Relaxed structures: CoO

In CoO, every Co atom was replaced by Fe or Ni. Each began in the structure of CoO, and the atoms and the lattice relaxed within its symmetry.

FeO (P63/mmc), spin-polarized, relaxed in PBEsol (VASP) (doubtful):
{"group": "P6_3/mmc", "cell": {"a": 3.482, "c": 4.228}, "sites": [["Fe", "2d", "1/3", "2/3", 0.75], ["O", "2c", "1/3", "2/3", 0.25]]}

FeO (P63mc), held on the lattice of CoO, spin-polarized, relaxed in PBEsol (VASP) (doubtful):
{"group": "P6_3mc", "cell": {"a": 2.841, "c": 5.607}, "sites": [["Fe", "2b", "1/3", "2/3", 0.0214], ["O", "2b", "1/3", "2/3", 0.3468]]}
